Relaxed structures: W

In pure W, a fraction x of the W atoms was replaced by In. Every composition used one cell of 4 atoms, and the atoms and the lattice relaxed.

InW (Pm-3m), relaxed in PBE (Quantum ESPRESSO):
{"group": "Pm-3m", "cell": {"a": 3.322}, "sites": [["In", "1a", 0, 0, 0], ["W", "1b", 0.5, 0.5, 0.5]]}

InW (Pm-3m), relaxed in LDA (VASP):
{"group": "Pm-3m", "cell": {"a": 3.249}, "sites": [["In", "1a", 0, 0, 0], ["W", "1b", 0.5, 0.5, 0.5]]}

In (Im-3m), relaxed in PBE (Quantum ESPRESSO):
{"group": "Im-3m", "cell": {"a": 3.816}, "sites": [["In", "2a", 0, 0, 0]]}

In (Im-3m), relaxed in LDA (VASP):
{"group": "Im-3m", "cell": {"a": 3.678}, "sites": [["In", "2a", 0, 0, 0]]}
